Relaxed structures: Sn2Ge3Si3

One point defect at a time was put into Sn2Ge3Si3: Sn vacancy; Ge-on-Sn antisite; H interstitial. The perfect cell has 32 atoms. Its lattice was held, and the atoms relaxed.

Sn2Ge3Si3 (Amm2), relaxed in LDA (CP2K):
{"group": "Amm2", "cell": {"a": 4.056, "b": 8.074, "c": 11.468}, "sites": [["Ge", "2a", 0, 0, 0.6339], ["Ge", "2b", 0.5, 0, 0.2497], ["Ge", "2b", 0.5, 0, 0.7521], ["Si", "2a", 0, 0, 0.1341], ["Si", "4e", 0.5, 0.25, 0.3666], ["Sn", "4d", 0, 0.2476, 0.9986]]}

A neutral Sn vacancy in Sn2Ge3Si3 (Amm2), 32-atom cell, relaxed in r2SCAN (our DFT code):
31
Lattice="8.2221 0 0 -4.1111 -8.1966 0 0 0 -11.6605" pbc="T T T"
Sn 4.111 -6.054 -11.651
Sn 0 -6.113 -11.616
Sn 0 -1.985 -11.618
Si 4.111 -8.117 -10.064
Si 0 -8.141 -10.02
Ge 0 -4.074 -9.975
Ge 4.111 -3.981 -10.031
Ge -2.07 -8.156 -8.678
Ge 2.07 -8.156 -8.678
Ge 2.081 -4.081 -8.589
Ge 6.141 -4.081 -8.589
Si 1.964 -1.992 -7.273
Si 6.258 -1.992 -7.273
Si -2.154 -6.163 -7.238
Si 2.154 -6.163 -7.238
Ge 0 -1.86 -5.851
Sn 0 -5.994 -5.838
Sn 4.111 -2.075 -5.803
Sn 4.111 -6.626 -5.459
Ge 0 -8.109 -4.25
Si 0 -3.821 -4.328
Si 4.111 -4.192 -4.24
Ge -2.086 -8.03 -2.959
Ge 2.086 -8.03 -2.959
Ge 2.041 -3.961 -2.922
Ge 6.182 -3.961 -2.922
Si -2.033 -6.024 -1.564
Si 2.033 -6.024 -1.564
Si 2.031 -1.893 -1.588
Si 6.191 -1.893 -1.588
Sn 4.111 -1.921 -0.015

A neutral Sn vacancy in Sn2Ge3Si3 (Amm2), 32-atom cell, relaxed in PBEsol (our DFT code):
31
Lattice="8.2222 0 0 -4.1111 -8.1699 0 0 0 -11.6273" pbc="T T T"
Sn 0 -6.105 -11.605
Sn 4.111 -6.027 -11.625
Sn 0 -1.984 -11.588
Si 0 -8.107 -9.982
Si 4.111 -8.088 -10.037
Ge 4.111 -3.944 -10.014
Ge 0 -4.075 -9.938
Ge -2.076 -8.129 -8.647
Ge 2.076 -8.129 -8.647
Ge 2.091 -4.084 -8.553
Ge 6.131 -4.084 -8.553
Si -2.191 -6.157 -7.179
Si 2.191 -6.157 -7.179
Si 1.961 -1.987 -7.246
Si 6.261 -1.987 -7.246
Sn 0 -5.991 -5.825
Sn 4.111 -2.06 -5.781
Ge 0 -1.847 -5.816
Sn 4.111 -6.712 -5.317
Si 0 -3.816 -4.315
Ge 0 -8.078 -4.194
Si 4.111 -4.193 -4.238
Ge -2.187 -7.976 -3.027
Ge 2.187 -7.976 -3.027
Ge 2.043 -3.938 -2.918
Ge 6.179 -3.938 -2.918
Si -2.042 -6 -1.572
Si 2.042 -6 -1.572
Si 2.012 -1.855 -1.61
Si 6.21 -1.855 -1.61
Sn 4.111 -1.884 -0.053

A neutral Sn vacancy in Sn2Ge3Si3 (Amm2), 32-atom cell, relaxed in LDA (CP2K):
31
Lattice="8.1117 0 0 -4.0558 -8.0742 0 0 0 -11.4681" pbc="T T T"
Sn 4.056 -5.96 -11.462
Sn 0 -6.026 -11.437
Sn 0 -1.958 -11.426
Si 0 -8.014 -9.859
Si 4.056 -7.994 -9.904
Ge 4.056 -3.909 -9.882
Ge 0 -4.023 -9.812
Ge -2.044 -8.034 -8.532
Ge 2.044 -8.034 -8.532
Ge 2.06 -4.027 -8.446
Ge 6.052 -4.027 -8.446
Si -2.144 -6.08 -7.09
Si 2.144 -6.08 -7.09
Si 1.939 -1.962 -7.144
Si 6.173 -1.962 -7.144
Sn 0 -5.919 -5.741
Sn 4.056 -2.033 -5.703
Ge 0 -1.824 -5.73
Sn 4.056 -6.577 -5.293
Si 0 -3.777 -4.254
Ge 0 -7.986 -4.151
Si 4.056 -4.132 -4.178
Ge -2.134 -7.895 -2.97
Ge 2.134 -7.895 -2.97
Ge 2.015 -3.899 -2.871
Ge 6.097 -3.899 -2.871
Si 1.99 -1.846 -1.572
Si 6.121 -1.846 -1.572
Si -2.013 -5.938 -1.539
Si 2.013 -5.938 -1.539
Sn 4.056 -1.874 -0.039

A neutral Ge-on-Sn antisite in Sn2Ge3Si3 (Amm2), 32-atom cell, relaxed in r2SCAN (our DFT code):
32
Lattice="8.2221 0 0 -4.1111 -8.1966 0 0 0 -11.6605" pbc="T T T"
Si 4.111 -8.189 -10.102
Ge 0 -4.108 -10.11
Ge 4.111 -4.07 -10.055
Si 4.111 -0.028 -10.054
Ge -2.031 -4.084 -8.689
Ge 2.031 -4.084 -8.689
Ge 2.032 -0.018 -8.719
Ge 6.19 -0.018 -8.719
Si -2.056 -6.149 -7.395
Si 2.056 -6.149 -7.395
Si 1.961 -2.053 -7.306
Si 6.261 -2.053 -7.306
Sn 0 -6.104 -5.85
Sn 4.111 -6.147 -5.849
Ge 0 -2.074 -5.846
Sn 4.111 -2.069 -5.841
Si 0 -3.998 -4.355
Ge 0 -0.099 -4.355
Ge 0 -8.183 -4.264
Si 4.111 -4.109 -4.261
Ge -2.037 -4.079 -2.946
Ge 2.037 -4.079 -2.946
Ge 2.036 -0.015 -2.913
Ge 6.186 -0.015 -2.913
Si -2.056 -6.145 -1.588
Si 2.056 -6.145 -1.588
Si 2.056 -2.048 -1.567
Si 6.166 -2.048 -1.567
Sn 0 -6.203 -0.015
Sn 4.111 -6.134 -0.013
Sn 0 -2.027 -0.02
Sn 4.111 -2.028 -0.013

A neutral Ge-on-Sn antisite in Sn2Ge3Si3 (Amm2), 32-atom cell, relaxed in PBEsol (our DFT code):
32
Lattice="8.2222 0 0 -4.1111 -8.1699 0 0 0 -11.6273" pbc="T T T"
Si 4.111 -8.16 -10.072
Ge 0 -4.097 -10.078
Ge 4.111 -4.055 -10.019
Si 4.111 -0.03 -10.02
Ge -2.03 -4.07 -8.665
Ge 2.03 -4.07 -8.665
Ge 2.031 -0.02 -8.697
Ge 6.191 -0.02 -8.697
Si -2.056 -6.131 -7.371
Si 2.056 -6.131 -7.371
Si 1.961 -2.045 -7.283
Si 6.261 -2.045 -7.283
Sn 0 -6.085 -5.838
Sn 4.111 -6.125 -5.836
Ge 0 -2.067 -5.835
Sn 4.111 -2.062 -5.83
Si 0 -3.984 -4.34
Ge 0 -0.099 -4.339
Ge 0 -8.156 -4.245
Si 4.111 -4.095 -4.244
Ge -2.035 -4.066 -2.941
Ge 2.035 -4.066 -2.941
Ge 2.035 -0.014 -2.905
Ge 6.188 -0.014 -2.905
Si -2.056 -6.124 -1.58
Si 2.056 -6.124 -1.58
Si 2.056 -2.043 -1.561
Si 6.166 -2.043 -1.561
Sn 0 -6.187 -0.02
Sn 4.111 -6.111 -0.017
Sn 0 -2.02 -0.025
Sn 4.111 -2.021 -0.019

A neutral Ge-on-Sn antisite in Sn2Ge3Si3 (Amm2), 32-atom cell, relaxed in LDA (CP2K):
32
Lattice="8.1117 0 0 -4.0558 -8.0742 0 0 0 -11.4681" pbc="T T T"
Si 4.056 -8.066 -9.941
Ge 0 -4.047 -9.945
Ge 4.056 -4.01 -9.894
Si 4.056 -0.027 -9.895
Ge -2.004 -4.022 -8.552
Ge 2.004 -4.022 -8.552
Ge 2.006 -0.017 -8.578
Ge 6.106 -0.017 -8.578
Si -2.028 -6.057 -7.266
Si 2.028 -6.057 -7.266
Si 1.939 -2.022 -7.183
Si 6.172 -2.022 -7.183
Sn 4.056 -6.056 -5.753
Sn 0 -6.015 -5.755
Ge 0 -2.04 -5.749
Sn 4.056 -2.037 -5.745
Si 0 -3.943 -4.282
Ge 0 -0.094 -4.282
Ge 0 -8.061 -4.195
Si 4.056 -4.047 -4.195
Ge -2.01 -4.019 -2.897
Ge 2.01 -4.019 -2.897
Ge 2.009 -0.014 -2.868
Ge 6.102 -0.014 -2.868
Si -2.028 -6.055 -1.552
Si 2.028 -6.055 -1.552
Si 2.029 -2.017 -1.535
Si 6.083 -2.017 -1.535
Sn 0 -6.108 -0.015
Sn 4.056 -6.041 -0.013
Sn 0 -1.998 -0.021
Sn 4.056 -1.999 -0.014

A neutral H interstitial in Sn2Ge3Si3 (Amm2), 32-atom cell, spin-polarized, relaxed in r2SCAN (our DFT code):
33
Lattice="8.2221 0 0 -4.1111 -8.1966 0 0 0 -11.6605" pbc="T T T"
Sn 0.002 -2.068 -11.655
Sn 4.109 -2.068 -11.655
Sn -0.061 -6.246 -11.597
Sn 4.172 -6.246 -11.597
Ge 0.012 -4.138 -10.075
Ge 4.099 -4.138 -10.075
Si 0.034 -0.065 -10.035
Si 4.077 -0.065 -10.035
Ge 6.167 -0.018 -8.757
Ge -2.056 -4.132 -8.706
Ge 2.056 -4.134 -8.69
Ge 2.056 -0.064 -8.67
Si -2.056 -6.178 -7.355
Si 2.056 -6.183 -7.385
Si 6.167 -2.054 -7.426
Si 2.056 -2.104 -7.346
Sn -0.028 -2.059 -5.859
Sn 4.139 -2.059 -5.859
Sn 0.017 -6.142 -5.825
Sn 4.094 -6.142 -5.825
Si -0.045 -4.077 -4.291
Si 4.156 -4.077 -4.291
Ge -0.001 -0.016 -4.244
Ge 4.112 -0.016 -4.244
Ge 2.056 -3.708 -3.175
Ge -2.056 -8.165 -2.875
Ge -2.056 -4.132 -2.891
Ge 6.167 -0.151 -2.877
H 2.056 -5.242 -2.193
Si -2.056 -6.153 -1.553
Si 6.167 -2.137 -1.533
Si 2.056 -1.966 -1.542
Si 2.056 -6.557 -1.311

A neutral H interstitial in Sn2Ge3Si3 (Amm2), 32-atom cell, spin-polarized, relaxed in PBEsol (our DFT code):
33
Lattice="8.2222 0 0 -4.1111 -8.1699 0 0 0 -11.6273" pbc="T T T"
Sn -0.064 -6.22 -11.559
Sn 4.175 -6.22 -11.559
Sn -0.003 -2.062 -11.626
Sn 4.114 -2.062 -11.626
Ge 0.009 -4.12 -10.038
Ge 4.102 -4.12 -10.038
Si 0.028 -0.069 -10.006
Si 4.083 -0.069 -10.006
Ge -2.056 -4.118 -8.676
Ge 2.056 -4.119 -8.662
Ge 2.056 -0.066 -8.655
Ge 6.167 -0.022 -8.733
Si 2.056 -6.167 -7.366
Si 6.167 -2.048 -7.391
Si -2.056 -6.163 -7.342
Si 2.056 -2.097 -7.321
Sn 0.014 -6.131 -5.818
Sn 4.097 -6.131 -5.818
Sn -0.022 -2.061 -5.835
Sn 4.133 -2.061 -5.835
Si -0.053 -4.082 -4.278
Si 4.164 -4.082 -4.278
Ge 0.004 -0.019 -4.229
Ge 4.108 -0.019 -4.229
Ge 2.056 -3.673 -3.203
Ge -2.056 -8.142 -2.864
Ge -2.056 -4.126 -2.883
Ge 6.167 -0.141 -2.875
H 2.056 -5.187 -2.19
Si -2.056 -6.133 -1.541
Si 6.167 -2.126 -1.533
Si 2.056 -1.965 -1.529
Si 2.056 -6.516 -1.306

A neutral H interstitial in Sn2Ge3Si3 (Amm2), 32-atom cell, spin-polarized, relaxed in LDA (CP2K) (doubtful):
33
Lattice="8.1117 0 0 -4.0558 -8.0742 0 0 0 -11.4681" pbc="T T T"
Sn -0.001 -2.04 -11.463
Sn 4.057 -2.04 -11.463
Sn -0.064 -6.14 -11.402
Sn 4.12 -6.14 -11.402
Ge 0.011 -4.071 -9.907
Ge 4.045 -4.071 -9.907
Si 0.029 -0.063 -9.88
Si 4.027 -0.063 -9.88
Ge -2.028 -4.07 -8.562
Ge 6.084 -0.018 -8.614
Ge 2.028 -4.07 -8.548
Ge 2.028 -0.064 -8.534
Si 2.028 -6.092 -7.258
Si 6.084 -2.024 -7.289
Si -2.028 -6.088 -7.233
Si 2.028 -2.072 -7.217
Sn -0.024 -2.032 -5.757
Sn 4.079 -2.032 -5.757
Sn 0.014 -6.06 -5.734
Sn 4.042 -6.06 -5.734
Si -0.052 -4.029 -4.229
Si 4.108 -4.029 -4.229
Ge 0.002 -0.018 -4.179
Ge 4.054 -0.018 -4.179
Ge 2.028 -3.662 -3.132
Ge -2.028 -8.051 -2.833
Ge -2.028 -4.076 -2.843
Ge 6.084 -0.138 -2.84
H 2.028 -5.125 -2.153
Si -2.028 -6.063 -1.521
Si 6.084 -2.098 -1.504
Si 2.028 -1.945 -1.503
Si 2.028 -6.455 -1.274
